Relaxed structures: In4Ga4Se6TeS

In In4Ga4Se6TeS, every In atom was replaced by Au or Tl. Each began in the structure of In4Ga4Se6TeS, and the atoms and the lattice relaxed within its symmetry.

In4Ga4Se6TeS (Amm2), unstable to distortion according to a learned potential, relaxed in PBE (GPAW):
{"group": "Amm2", "cell": {"a": 6.427, "b": 11.586, "c": 11.613}, "sites": [["Ga", "4c", 0.2532, 0, 0.9983], ["Ga", "4c", 0.2547, 0, 0.5022], ["In", "8f", 0.2534, 0.2425, 0.7509], ["S", "2b", 0.5, 0, 0.8491], ["Se", "2a", 0, 0, 0.6621], ["Se", "2b", 0.5, 0, 0.1611], ["Se", "4d", 0, 0.1611, 0.9962], ["Se", "4e", 0.5, 0.1636, 0.5044], ["Te", "2a", 0, 0, 0.3221]]}

Au4Ga4Se6TeS (Amm2), held on the lattice of In4Ga4Se6TeS, relaxed in PBE (GPAW):
{"group": "Amm2", "cell": {"a": 6.427, "b": 11.586, "c": 11.613}, "sites": [["Au", "8f", 0.2094, 0.1647, 0.197], ["Ga", "4c", 0.2509, 0, 0.9824], ["Ga", "4c", 0.2654, 0, 0.5565], ["S", "2b", 0.5, 0, 0.8457], ["Se", "2a", 0, 0, 0.7019], ["Se", "2b", 0.5, 0, 0.1653], ["Se", "4d", 0, 0.1645, 0.9819], ["Se", "4e", 0.5, 0.1681, 0.5501], ["Te", "2a", 0, 0, 0.3573]]}
